Relaxed structures: Hf3ZrMoWN6

Biaxial strain was applied to Hf3ZrMoWN6 in the (0001) plane. Positive strain is tensile. Indices refer to the conventional cell of the ordered crystal (R3). The atoms and the rest of the lattice relaxed, so that the only stress is the imposed one.

Hf3ZrMoWN6 (R3), -1.2% biaxial strain in the (0001) plane, relaxed in r2SCAN:
{"group": "R3", "cell": {"a": 5.154, "c": 17.458}, "sites": [["Hf", "3a", 0, 0, 0.5001], ["Hf", "3a", 0, 0, 0.6686], ["Hf", "3a", 0, 0, 0.9991], ["Mo", "3a", 0, 0, 0.8335], ["N", "9b", 0.0012, 0.3344, 0.2475], ["N", "9b", 0.0079, 0.6671, 0.7525], ["W", "3a", 0, 0, 0.1664], ["Zr", "3a", 0, 0, 0.3323]]}

Hf3ZrMoWN6 (R3), -1.2% biaxial strain in the (0001) plane, relaxed in PBEsol:
{"group": "R3", "cell": {"a": 5.105, "c": 17.445}, "sites": [["Hf", "3a", 0, 0, 0.5], ["Hf", "3a", 0, 0, 0.6682], ["Hf", "3a", 0, 0, 0.9992], ["Mo", "3a", 0, 0, 0.8334], ["N", "9b", 0.0013, 0.3335, 0.9137], ["N", "9b", 0.0086, 0.6695, 0.753], ["W", "3a", 0, 0, 0.1665], ["Zr", "3a", 0, 0, 0.3326]]}

Hf3ZrMoWN6 (R3), +1.2% biaxial strain in the (0001) plane, relaxed in r2SCAN:
{"group": "R3", "cell": {"a": 5.279, "c": 17.216}, "sites": [["Hf", "3a", 0, 0, 0.5002], ["Hf", "3a", 0, 0, 0.6691], ["Hf", "3a", 0, 0, 0.9989], ["Mo", "3a", 0, 0, 0.8335], ["N", "9b", 0.0014, 0.676, 0.0853], ["N", "9b", 0.003, 0.3362, 0.2481], ["W", "3a", 0, 0, 0.1663], ["Zr", "3a", 0, 0, 0.3319]]}

Hf3ZrMoWN6 (R3), +1.2% biaxial strain in the (0001) plane, relaxed in PBEsol:
{"group": "R3", "cell": {"a": 5.229, "c": 17.223}, "sites": [["Hf", "3a", 0, 0, 0.5001], ["Hf", "3a", 0, 0, 0.6687], ["Hf", "3a", 0, 0, 0.999], ["Mo", "3a", 0, 0, 0.8334], ["N", "9b", 0.0001, 0.3335, 0.914], ["N", "9b", 0.009, 0.6681, 0.7527], ["W", "3a", 0, 0, 0.1664], ["Zr", "3a", 0, 0, 0.3322]]}

Hf3ZrMoWN6 (R3), +2.4% biaxial strain in the (0001) plane, relaxed in r2SCAN:
{"group": "R3", "cell": {"a": 5.341, "c": 17.08}, "sites": [["Hf", "3a", 0, 0, 0.0012], ["Hf", "3a", 0, 0, 0.3306], ["Hf", "3a", 0, 0, 0.4999], ["Mo", "3a", 0, 0, 0.1666], ["N", "9b", 0.0001, 0.3294, 0.4183], ["N", "9b", 0.0103, 0.6691, 0.5816], ["W", "3a", 0, 0, 0.8337], ["Zr", "3a", 0, 0, 0.6684]]}

Hf3ZrMoWN6 (R3), +2.4% biaxial strain in the (0001) plane, relaxed in PBEsol:
{"group": "R3", "cell": {"a": 5.291, "c": 17.103}, "sites": [["Hf", "3a", 0, 0, 0.0011], ["Hf", "3a", 0, 0, 0.3311], ["Hf", "3a", 0, 0, 0.4999], ["Mo", "3a", 0, 0, 0.1666], ["N", "9b", 0.0002, 0.3327, 0.4192], ["N", "9b", 0.0007, 0.6758, 0.9141], ["W", "3a", 0, 0, 0.8336], ["Zr", "3a", 0, 0, 0.668]]}

Hf3ZrMoWN6 (R3), +2.4% biaxial strain in the (0001) plane, other dimensions held, relaxed in r2SCAN:
{"group": "R3", "cell": {"a": 5.341, "c": 17.341}, "sites": [["Hf", "3a", 0, 0, 0.0011], ["Hf", "3a", 0, 0, 0.3307], ["Hf", "3a", 0, 0, 0.4997], ["Mo", "3a", 0, 0, 0.1665], ["N", "9b", 0.0003, 0.3299, 0.4184], ["N", "9b", 0.0102, 0.6689, 0.5815], ["W", "3a", 0, 0, 0.8339], ["Zr", "3a", 0, 0, 0.6684]]}

Hf3ZrMoWN6 (R3), +2.4% biaxial strain in the (0001) plane, other dimensions held, relaxed in PBEsol:
{"group": "R3", "cell": {"a": 5.291, "c": 17.335}, "sites": [["Hf", "3a", 0, 0, 0.001], ["Hf", "3a", 0, 0, 0.3311], ["Hf", "3a", 0, 0, 0.4999], ["Mo", "3a", 0, 0, 0.1665], ["N", "9b", 0.0003, 0.3339, 0.086], ["N", "9b", 0.0008, 0.6758, 0.9139], ["W", "3a", 0, 0, 0.8337], ["Zr", "3a", 0, 0, 0.668]]}
